Relaxed structures: ScInGaN3

Biaxial strain was applied to ScInGaN3 in the (0001) plane. Positive strain is tensile. The atoms and the rest of the lattice relaxed, so that the only stress is the imposed one.

ScInGaN3 (P3m1), relaxed in BLYP (SIESTA):
{"group": "P3m1", "cell": {"a": 3.26, "c": 7.87}, "sites": [["Ga", "1c", "2/3", "1/3", 0.6607], ["In", "1a", 0, 0, 0.9998], ["N", "1a", 0, 0, 0.503], ["N", "1b", "1/3", "2/3", 0.813], ["N", "1c", "2/3", "1/3", 0.1807], ["Sc", "1b", "1/3", "2/3", 0.3427]]}

ScInGaN3 (P3m1), +0.75% biaxial strain in the (0001) plane, relaxed in PBEsol (Quantum ESPRESSO) (doubtful):
{"group": "P3m1", "cell": {"a": 3.187, "c": 7.599}, "sites": [["Ga", "1c", "2/3", "1/3", 0.6611], ["In", "1a", 0, 0, 0.9983], ["N", "1a", 0, 0, 0.5062], ["N", "1b", "1/3", "2/3", 0.8141], ["N", "1c", "2/3", "1/3", 0.1779], ["Sc", "1b", "1/3", "2/3", 0.3424]]}

ScInGaN3 (P3m1), +0.75% biaxial strain in the (0001) plane, relaxed in BLYP (SIESTA):
{"group": "P3m1", "cell": {"a": 3.284, "c": 7.846}, "sites": [["Ga", "1c", "2/3", "1/3", 0.6608], ["In", "1a", 0, 0, 0.0001], ["N", "1a", 0, 0, 0.5025], ["N", "1b", "1/3", "2/3", 0.8131], ["N", "1c", "2/3", "1/3", 0.1808], ["Sc", "1b", "1/3", "2/3", 0.3428]]}

ScInGaN3 (P3m1), +1.5% biaxial strain in the (0001) plane, relaxed in PBEsol (Quantum ESPRESSO) (doubtful):
{"group": "P3m1", "cell": {"a": 3.211, "c": 7.571}, "sites": [["Ga", "1c", "2/3", "1/3", 0.6612], ["In", "1a", 0, 0, 0.9985], ["N", "1a", 0, 0, 0.5057], ["N", "1b", "1/3", "2/3", 0.8142], ["N", "1c", "2/3", "1/3", 0.1779], ["Sc", "1b", "1/3", "2/3", 0.3425]]}

ScInGaN3 (P3m1), +1.5% biaxial strain in the (0001) plane, relaxed in BLYP (SIESTA):
{"group": "P3m1", "cell": {"a": 3.309, "c": 7.823}, "sites": [["Ga", "1c", "2/3", "1/3", 0.661], ["In", "1a", 0, 0, 0.0005], ["N", "1a", 0, 0, 0.5018], ["N", "1b", "1/3", "2/3", 0.8131], ["N", "1c", "2/3", "1/3", 0.1806], ["Sc", "1b", "1/3", "2/3", 0.343]]}

ScInGaN3 (P3m1), +2.25% biaxial strain in the (0001) plane, relaxed in PBEsol (Quantum ESPRESSO) (doubtful):
{"group": "P3m1", "cell": {"a": 3.234, "c": 7.542}, "sites": [["Ga", "1c", "2/3", "1/3", 0.6613], ["In", "1a", 0, 0, 0.9987], ["N", "1a", 0, 0, 0.5053], ["N", "1b", "1/3", "2/3", 0.8143], ["N", "1c", "2/3", "1/3", 0.1779], ["Sc", "1b", "1/3", "2/3", 0.3426]]}

ScInGaN3 (P3m1), +2.25% biaxial strain in the (0001) plane, relaxed in BLYP (SIESTA):
{"group": "P3m1", "cell": {"a": 3.333, "c": 7.799}, "sites": [["Ga", "1c", "2/3", "1/3", 0.6611], ["In", "1a", 0, 0, 0.0008], ["N", "1a", 0, 0, 0.5011], ["N", "1b", "1/3", "2/3", 0.8132], ["N", "1c", "2/3", "1/3", 0.1806], ["Sc", "1b", "1/3", "2/3", 0.3432]]}

ScInGaN3 (P3m1), +2.25% biaxial strain in the (0001) plane, other dimensions held, relaxed in PBEsol (Quantum ESPRESSO) (doubtful):
{"group": "P3m1", "cell": {"a": 3.234, "c": 7.628}, "sites": [["Ga", "1c", "2/3", "1/3", 0.6614], ["In", "1a", 0, 0, 0.9987], ["N", "1a", 0, 0, 0.5053], ["N", "1b", "1/3", "2/3", 0.8143], ["N", "1c", "2/3", "1/3", 0.1779], ["Sc", "1b", "1/3", "2/3", 0.3425]]}

ScInGaN3 (P3m1), +2.25% biaxial strain in the (0001) plane, other dimensions held, relaxed in BLYP (SIESTA):
{"group": "P3m1", "cell": {"a": 3.333, "c": 7.869}, "sites": [["Ga", "1c", "2/3", "1/3", 0.6612], ["In", "1a", 0, 0, 0.001], ["N", "1a", 0, 0, 0.5009], ["N", "1b", "1/3", "2/3", 0.813], ["N", "1c", "2/3", "1/3", 0.1806], ["Sc", "1b", "1/3", "2/3", 0.3433]]}
